Relaxed structures: Cu2TlSe2

In Cu2TlSe2, every Cu atom was replaced by Ni or Ag. Each began in the structure of Cu2TlSe2, and the atoms and the lattice relaxed within its symmetry.

Ni2TlSe2 (I4/mmm), relaxed in r2SCAN (VASP):
{"group": "I4/mmm", "cell": {"a": 3.878, "c": 13.378}, "sites": [["Ni", "4d", 0, 0.5, 0.25], ["Se", "4e", 0, 0, 0.3492], ["Tl", "2a", 0, 0, 0]]}

Ag2TlSe2 (I4/mmm), unstable to distortion according to a learned potential, relaxed in r2SCAN (VASP):
{"group": "I4/mmm", "cell": {"a": 4.116, "c": 14.51}, "sites": [["Ag", "4d", 0, 0.5, 0.25], ["Se", "4e", 0, 0, 0.371], ["Tl", "2a", 0, 0, 0]]}

Ag2TlSe2 (I4/mmm), unstable to distortion according to a learned potential, relaxed in PBEsol (VASP):
{"group": "I4/mmm", "cell": {"a": 4.037, "c": 14.109}, "sites": [["Ag", "4d", 0, 0.5, 0.25], ["Se", "4e", 0, 0, 0.3752], ["Tl", "2a", 0, 0, 0]]}

Ag2TlSe2 (I4/mmm), held on the lattice of Cu2TlSe2, relaxed in r2SCAN (VASP):
{"group": "I4/mmm", "cell": {"a": 3.856, "c": 14.295}, "sites": [["Ag", "4d", 0, 0.5, 0.25], ["Se", "4e", 0, 0, 0.3806], ["Tl", "2a", 0, 0, 0]]}

Ag2TlSe2 (I4/mmm), held on the lattice of Cu2TlSe2, relaxed in PBEsol (VASP):
{"group": "I4/mmm", "cell": {"a": 3.783, "c": 14.104}, "sites": [["Ag", "4d", 0, 0.5, 0.25], ["Se", "4e", 0, 0, 0.3831], ["Tl", "2a", 0, 0, 0]]}
